Relaxed structures: Ta3Au

In Ta3Au, one Ta atom in 24 was replaced by Zr, Nb or Hf. All runs used one cell of 32 atoms, in which the atoms and the lattice relaxed.

Ta3Au (Pm-3n), relaxed in r2SCAN+SOC:
{"group": "Pm-3n", "cell": {"a": 5.205}, "sites": [["Au", "2a", 0, 0, 0], ["Ta", "6d", 0, 0.25, 0.5]]}

Zr substituting for Ta in Ta3Au (Pm-3n), 1 in 24, relaxed in r2SCAN:
{"group": "I-4m2", "cell": {"a": 10.447, "c": 10.438}, "sites": [["Au", "8i", 0, 0.2511, 0.8742], ["Au", "8i", 0, 0.2518, 0.3737], ["Ta", "2a", 0, 0, 0], ["Ta", "2b", 0, 0, 0.5], ["Ta", "2c", 0, 0.5, 0.25], ["Ta", "4e", 0, 0, 0.249], ["Ta", "4f", 0, 0.5, 0.0041], ["Ta", "16j", 0.1243, 0.2488, 0.1244], ["Ta", "16j", 0.1261, 0.2461, 0.6226], ["Zr", "2d", 0, 0.5, 0.75]]}

Zr substituting for Ta in Ta3Au (Pm-3n), 1 in 24, relaxed in PBEsol:
{"group": "I-4m2", "cell": {"a": 10.378, "c": 10.375}, "sites": [["Au", "8i", 0, 0.2509, 0.8741], ["Au", "8i", 0, 0.2516, 0.3737], ["Ta", "2a", 0, 0, 0], ["Ta", "2b", 0, 0, 0.5], ["Ta", "2c", 0, 0.5, 0.25], ["Ta", "4e", 0, 0, 0.2493], ["Ta", "4f", 0, 0.5, 0.0035], ["Ta", "16j", 0.1244, 0.2489, 0.1242], ["Ta", "16j", 0.1258, 0.2465, 0.6227], ["Zr", "2d", 0, 0.5, 0.75]]}

Nb substituting for Ta in Ta3Au (Pm-3n), 1 in 24, relaxed in r2SCAN:
{"group": "I-4m2", "cell": {"a": 10.43, "c": 10.403}, "sites": [["Au", "8i", 0, 0.2487, 0.8753], ["Au", "8i", 0, 0.2497, 0.3752], ["Nb", "2d", 0, 0.5, 0.75], ["Ta", "2a", 0, 0, 0], ["Ta", "2b", 0, 0, 0.5], ["Ta", "2c", 0, 0.5, 0.25], ["Ta", "4e", 0, 0, 0.2502], ["Ta", "4f", 0, 0.5, 0.5038], ["Ta", "16j", 0.1246, 0.2508, 0.1254], ["Ta", "16j", 0.1258, 0.2499, 0.6247]]}

Nb substituting for Ta in Ta3Au (Pm-3n), 1 in 24, relaxed in PBEsol:
{"group": "I-4m2", "cell": {"a": 10.362, "c": 10.342}, "sites": [["Au", "8i", 0, 0.2492, 0.8751], ["Au", "8i", 0, 0.25, 0.3752], ["Nb", "2d", 0, 0.5, 0.75], ["Ta", "2a", 0, 0, 0], ["Ta", "2b", 0, 0, 0.5], ["Ta", "2c", 0, 0.5, 0.25], ["Ta", "4e", 0, 0, 0.2503], ["Ta", "4f", 0, 0.5, 0.503], ["Ta", "16j", 0.1247, 0.2505, 0.1251], ["Ta", "16j", 0.1256, 0.2498, 0.6248]]}

Hf substituting for Ta in Ta3Au (Pm-3n), 1 in 24, relaxed in r2SCAN:
{"group": "I-4m2", "cell": {"a": 10.436, "c": 10.446}, "sites": [["Au", "8i", 0, 0.2481, 0.8764], ["Au", "8i", 0, 0.2485, 0.3763], ["Hf", "2a", 0, 0, 0], ["Ta", "2b", 0, 0, 0.5], ["Ta", "2c", 0, 0.5, 0.25], ["Ta", "2d", 0, 0.5, 0.75], ["Ta", "4e", 0, 0, 0.2558], ["Ta", "4f", 0, 0.5, 0.5009], ["Ta", "16j", 0.1244, 0.2514, 0.626], ["Ta", "16j", 0.1255, 0.2531, 0.1269]]}

Hf substituting for Ta in Ta3Au (Pm-3n), 1 in 24, relaxed in PBEsol:
{"group": "I-4m2", "cell": {"a": 10.37, "c": 10.38}, "sites": [["Au", "8i", 0, 0.2483, 0.8764], ["Au", "8i", 0, 0.2486, 0.3764], ["Hf", "2a", 0, 0, 0], ["Ta", "2b", 0, 0, 0.5], ["Ta", "2c", 0, 0.5, 0.25], ["Ta", "2d", 0, 0.5, 0.75], ["Ta", "4e", 0, 0, 0.2548], ["Ta", "4f", 0, 0.5, 0.5008], ["Ta", "16j", 0.1246, 0.2513, 0.626], ["Ta", "16j", 0.1254, 0.2529, 0.127]]}

Hf substituting for Ta in Ta3Au (Pm-3n), 1 in 24, relaxed in r2SCAN+SOC:
{"group": "I-4m2", "cell": {"a": 10.423, "c": 10.434}, "sites": [["Au", "8i", 0, 0.2484, 0.8766], ["Au", "8i", 0, 0.2486, 0.3765], ["Hf", "2a", 0, 0, 0], ["Ta", "2b", 0, 0, 0.5], ["Ta", "2c", 0, 0.5, 0.25], ["Ta", "2d", 0, 0.5, 0.75], ["Ta", "4e", 0, 0, 0.255], ["Ta", "4f", 0, 0.5, 0.5005], ["Ta", "16j", 0.1246, 0.2513, 0.6261], ["Ta", "16j", 0.1255, 0.2529, 0.1269]]}
